Relaxed structures: Co4HfZrSi4

In Co4HfZrSi4, a fraction x of the Si atoms was replaced by Ge. Every composition used one cell of 10 atoms with 4 of these sites, and the atoms and the lattice relaxed.

Co4HfZrSi4 (Cmmm), relaxed in PBEsol (GPAW):
{"group": "Cmmm", "cell": {"a": 5.238, "b": 9.58, "c": 5.238}, "sites": [["Co", "8m", 0.25, 0.25, 0.2496], ["Hf", "2a", 0, 0, 0], ["Si", "4i", 0, 0.3787, 0], ["Si", "4j", 0, 0.1216, 0.5], ["Zr", "2c", 0, 0.5, 0.5]]}

Co4HfZrSi3Ge (Amm2), relaxed in LDA (VASP):
{"group": "Amm2", "cell": {"a": 5.222, "b": 5.221, "c": 9.585}, "sites": [["Co", "8f", 0.2536, 0.2494, 0.2527], ["Ge", "2a", 0, 0, 0.6176], ["Hf", "2a", 0, 0, 0.9983], ["Si", "2a", 0, 0, 0.3723], ["Si", "2b", 0.5, 0, 0.1231], ["Si", "2b", 0.5, 0, 0.8804], ["Zr", "2b", 0.5, 0, 0.4974]]}

Co4HfZrSi3Ge (Amm2), relaxed in PBE (SIESTA):
{"group": "Amm2", "cell": {"a": 5.332, "b": 5.331, "c": 9.759}, "sites": [["Co", "8f", 0.2543, 0.249, 0.2531], ["Ge", "2a", 0, 0, 0.6164], ["Hf", "2a", 0, 0, 0.9979], ["Si", "2a", 0, 0, 0.3727], ["Si", "2b", 0.5, 0, 0.1222], ["Si", "2b", 0.5, 0, 0.8815], ["Zr", "2b", 0.5, 0, 0.4969]]}

Co4HfZrSi2Ge2 (Amm2), relaxed in LDA (VASP):
{"group": "Amm2", "cell": {"a": 5.248, "b": 5.253, "c": 9.669}, "sites": [["Co", "8f", 0.2495, 0.2481, 0.2499], ["Ge", "2a", 0, 0, 0.6154], ["Ge", "2b", 0.5, 0, 0.8841], ["Hf", "2a", 0, 0, 0.0024], ["Si", "2a", 0, 0, 0.3717], ["Si", "2b", 0.5, 0, 0.1287], ["Zr", "2b", 0.5, 0, 0.4979]]}

Co4HfZrSi2Ge2 (Amm2), relaxed in PBE (SIESTA):
{"group": "Amm2", "cell": {"a": 5.364, "b": 5.37, "c": 9.854}, "sites": [["Co", "8f", 0.2496, 0.2474, 0.25], ["Ge", "2a", 0, 0, 0.614], ["Ge", "2b", 0.5, 0, 0.8856], ["Hf", "2a", 0, 0, 0.0025], ["Si", "2a", 0, 0, 0.372], ["Si", "2b", 0.5, 0, 0.1283], ["Zr", "2b", 0.5, 0, 0.4977]]}

Co4HfZrSiGe3 (Amm2), relaxed in LDA (VASP):
{"group": "Amm2", "cell": {"a": 5.277, "b": 5.272, "c": 9.773}, "sites": [["Co", "8f", 0.2445, 0.249, 0.2529], ["Ge", "2a", 0, 0, 0.6162], ["Ge", "2b", 0.5, 0, 0.1246], ["Ge", "2b", 0.5, 0, 0.8786], ["Hf", "2a", 0, 0, 0.9978], ["Si", "2a", 0, 0, 0.3745], ["Zr", "2b", 0.5, 0, 0.4966]]}

Co4HfZrSiGe3 (Amm2), relaxed in PBE (SIESTA):
{"group": "Amm2", "cell": {"a": 5.4, "b": 5.392, "c": 9.969}, "sites": [["Co", "8f", 0.2437, 0.2485, 0.2534], ["Ge", "2a", 0, 0, 0.615], ["Ge", "2b", 0.5, 0, 0.1239], ["Ge", "2b", 0.5, 0, 0.8792], ["Hf", "2a", 0, 0, 0.9971], ["Si", "2a", 0, 0, 0.3752], ["Zr", "2b", 0.5, 0, 0.4958]]}

Co4HfZrGe4 (Cmmm), relaxed in LDA (VASP):
{"group": "Cmmm", "cell": {"a": 5.298, "b": 9.877, "c": 5.297}, "sites": [["Co", "8m", 0.25, 0.25, 0.2494], ["Ge", "4i", 0, 0.3784, 0], ["Ge", "4j", 0, 0.122, 0.5], ["Hf", "2a", 0, 0, 0], ["Zr", "2c", 0, 0.5, 0.5]]}

Co4HfZrGe4 (Cmmm), relaxed in PBE (SIESTA):
{"group": "Cmmm", "cell": {"a": 5.429, "b": 10.076, "c": 5.428}, "sites": [["Co", "8m", 0.25, 0.25, 0.2494], ["Ge", "4i", 0, 0.3791, 0], ["Ge", "4j", 0, 0.1213, 0.5], ["Hf", "2a", 0, 0, 0], ["Zr", "2c", 0, 0.5, 0.5]]}
